Relaxed structures: HZnOF

In HZnOF, every Zn atom was replaced by Cd or Hg. Each began in the structure of HZnOF, and the atoms and the lattice relaxed within its symmetry.

HZnOF (Pnma), relaxed in HSE06 (our DFT code):
{"group": "Pnma", "cell": {"a": 10.352, "b": 3.148, "c": 4.704}, "sites": [["F", "4c", 0.1971, 0.75, 0.291], ["H", "4c", 0.0833, 0.75, 0.6022], ["O", "4c", 0.0572, 0.75, 0.7992], ["Zn", "4c", 0.1284, 0.25, 0.0227]]}

HZnOF (Pnma), relaxed in AM05 (SIESTA):
{"group": "Pnma", "cell": {"a": 10.333, "b": 3.151, "c": 4.639}, "sites": [["F", "4c", 0.1929, 0.75, 0.3089], ["H", "4c", 0.0925, 0.75, 0.5958], ["O", "4c", 0.0602, 0.75, 0.7996], ["Zn", "4c", 0.1262, 0.25, 0.0264]]}

HCdOF (Pnma), relaxed in HSE06 (our DFT code):
{"group": "Pnma", "cell": {"a": 11.22, "b": 3.508, "c": 4.993}, "sites": [["Cd", "4c", 0.1299, 0.25, 0.0516], ["F", "4c", 0.1901, 0.75, 0.3269], ["H", "4c", 0.092, 0.75, 0.6285], ["O", "4c", 0.0646, 0.75, 0.8121]]}

HCdOF (Pnma), relaxed in PBEsol (our DFT code):
{"group": "Pnma", "cell": {"a": 11.13, "b": 3.489, "c": 4.921}, "sites": [["Cd", "4c", 0.1288, 0.25, 0.0559], ["F", "4c", 0.1873, 0.75, 0.3383], ["H", "4c", 0.0977, 0.75, 0.6234], ["O", "4c", 0.0667, 0.75, 0.8117]]}

HCdOF (Pnma), relaxed in r2SCAN (our DFT code):
{"group": "Pnma", "cell": {"a": 11.199, "b": 3.494, "c": 4.908}, "sites": [["Cd", "4c", 0.1304, 0.25, 0.041], ["F", "4c", 0.192, 0.75, 0.3142], ["H", "4c", 0.0866, 0.75, 0.6104], ["O", "4c", 0.0608, 0.75, 0.7988]]}

HCdOF (Pnma), relaxed in AM05 (SIESTA):
{"group": "Pnma", "cell": {"a": 11.249, "b": 3.524, "c": 4.906}, "sites": [["Cd", "4c", 0.1284, 0.25, 0.0555], ["F", "4c", 0.1868, 0.75, 0.3416], ["H", "4c", 0.0993, 0.75, 0.6209], ["O", "4c", 0.0669, 0.75, 0.8119]]}

HHgOF (Pnma), unstable to distortion according to a learned potential, relaxed in PBEsol (our DFT code):
{"group": "Pnma", "cell": {"a": 11.925, "b": 3.611, "c": 4.864}, "sites": [["F", "4c", 0.1788, 0.75, 0.3558], ["H", "4c", 0.1099, 0.75, 0.638], ["Hg", "4c", 0.1278, 0.25, 0.0549], ["O", "4c", 0.0744, 0.75, 0.8255]]}

HHgOF (Pnma), unstable to distortion according to a learned potential, relaxed in r2SCAN (our DFT code):
{"group": "Pnma", "cell": {"a": 11.926, "b": 3.611, "c": 4.866}, "sites": [["F", "4c", 0.1831, 0.75, 0.3314], ["H", "4c", 0.1003, 0.75, 0.6225], ["Hg", "4c", 0.1296, 0.25, 0.0382], ["O", "4c", 0.0683, 0.75, 0.808]]}

HHgOF (Pnma), unstable to distortion according to a learned potential, relaxed in AM05 (SIESTA):
{"group": "Pnma", "cell": {"a": 11.869, "b": 3.621, "c": 4.858}, "sites": [["F", "4c", 0.1831, 0.75, 0.3571], ["H", "4c", 0.1107, 0.75, 0.6303], ["Hg", "4c", 0.1264, 0.25, 0.0606], ["O", "4c", 0.072, 0.75, 0.8179]]}
